Computed properties of TiCo7 (Fm-3m)

The starting structure is a calculated one from the Alexandria database (agm002358652).

VASP relaxed the cell in PBEsol, with PBE PAW potentials (Ti_sv, Co), a 450 eV cutoff, Gaussian smearing of 0.1 eV. That geometry also served for vdW-DF2 (VASP). A copy was also relaxed with the machine-learned potential SevenNet-0.

Computing times, on virtual CPUs of a shared Intel Xeon server
Method | k-points | One run
PBEsol (VASP) | 9×9×9 | not given
vdW-DF2 (VASP) | 9×9×9 | not given
r2SCAN (Quantum ESPRESSO) | 9×9×9 | 8.4 min on 16 CPUs
SevenNet-0 | n/a | under 1 s on 1 CPU
PBEsol+DMFT (w2dynamics) | 10×10×10 | not given
One run is the wall time to compute the 8-atom cell from scratch, at fixed geometry with those k-points, plus any analysis of its bands, orbitals and charges, which differs between methods. DMFT's k-points and times are for primitive cells, which can have fewer atoms, and one run covers its bands and all the iterations of its loop.

The orbital moments come from the runs for the magnetic anisotropy, which add spin-orbit coupling to each method's collinear density on a finer k-mesh than the one listed (in the first method, 11×11×11), with the spins along a cube axis. The element is Co. Such a moment is a mean over its atoms, is positive along an atom's spin, and counts only what lies near the atom, in a way that differs between programs. In tests, PBEsol's were about right for Ni, but 25 to 40% below the measured ones for Fe and Co. vdW-DF2 is the second nonlocal van der Waals functional, made for molecules. Bulk TiCo7 was computed with parallel spins. At its relaxed geometry under PBEsol, one antiparallel start ends about 40 meV per magnetic atom higher, and no other order was tried.

{"space_group": "Fm-3m (No. 225)", "abc_angstrom": [7, 7, 7], "angles": [90, 90, 90], "sites": [["Ti", "4a", 0, 0, 0], ["Co", "4b", 0, 0, 0.5], ["Co", "24d", 0, 0.25, 0.25]]}

Formation energy (eV/atom): PBEsol gives −0.087, SevenNet-0 gives −0.115
Spin moment per atom (μB): PBEsol gives 1.03, vdW-DF2 gives 0.93
Volume per atom (Å³): PBEsol gives 10.72, SevenNet-0 gives 11.27
Orbital moment of the most magnetic element (μB): PBEsol gives 0.058

It has no band gap in PBEsol, and the states at the Fermi level are mainly Co d. Dynamical mean-field theory (PBEsol+DMFT in w2dynamics; U = 7.3 eV and J = 0.88 eV on Co d; U = 3.7 eV and J = 0.57 eV on Ti d) describes the paramagnet at 600 K. Such results depend on U and J. The paramagnet is a Fermi liquid. It has a mass enhancement of 1.8 and no large unscreened d moment.

At 0 K, PBEsol finds no imaginary vibration at the zone centre.